Relaxed structures: Zr2IrCo3

One point defect at a time was put into Zr2IrCo3: Co vacancy; Zr vacancy; Ir vacancy. The perfect cell has 24 atoms. Its lattice was held, and the atoms relaxed.

Zr2IrCo3 (R-3m), relaxed in PBEsol (VASP):
{"group": "R-3m", "cell": {"a": 4.862, "c": 12.298}, "sites": [["Co", "9d", 0, 0.5, 0.5], ["Ir", "3a", 0, 0, 0], ["Zr", "6c", 0, 0, 0.3777]]}

A neutral Co vacancy in Zr2IrCo3 (R-3m), 24-atom cell, relaxed in PBEsol (VASP):
{"group": "C2/m", "cell": {"a": 9.936, "b": 9.723, "c": 6.951, "beta": 91.74}, "sites": [["Co", "2a", 0, 0, 0], ["Co", "4f", 0.25, 0.25, 0.5], ["Co", "8j", 0.123, 0.1261, 0.2507], ["Co", "8j", 0.1306, 0.3766, 0.2507], ["Ir", "4h", 0, 0.254, 0.5], ["Ir", "4i", 0.2468, 0.5, 0.9963], ["Zr", "4i", 0.1232, 0, 0.6255], ["Zr", "4i", 0.1317, 0.5, 0.6162], ["Zr", "8j", 0.1232, 0.252, 0.878]]}

A neutral Zr vacancy in Zr2IrCo3 (R-3m), 24-atom cell, spin-polarized, relaxed in PBEsol (VASP):
{"group": "R3m", "cell": {"a": 9.723, "c": 12.298}, "sites": [["Co", "9b", 0.0825, 0.1649, 0.1591], ["Co", "9b", 0.1679, 0.0839, 0.8344], ["Co", "18c", 0.0772, 0.4067, 0.1683], ["Ir", "3a", 0, 0, 0.9969], ["Ir", "9b", 0.013, 0.5065, 0], ["Zr", "3a", 0, 0, 0.4239], ["Zr", "9b", 0.0352, 0.5176, 0.3664], ["Zr", "9b", 0.1688, 0.3377, 0.9558]]}

A neutral Ir vacancy in Zr2IrCo3 (R-3m), 24-atom cell, spin-polarized, relaxed in PBEsol (VASP):
{"group": "R-3m", "cell": {"a": 9.723, "c": 12.298}, "sites": [["Co", "18g", 0, 0.2512, 0.5], ["Co", "18h", 0.0811, 0.1622, 0.1657], ["Ir", "9e", 0, 0.5, 0], ["Zr", "6c", 0, 0, 0.3787], ["Zr", "18h", 0.0057, 0.5028, 0.6215]]}
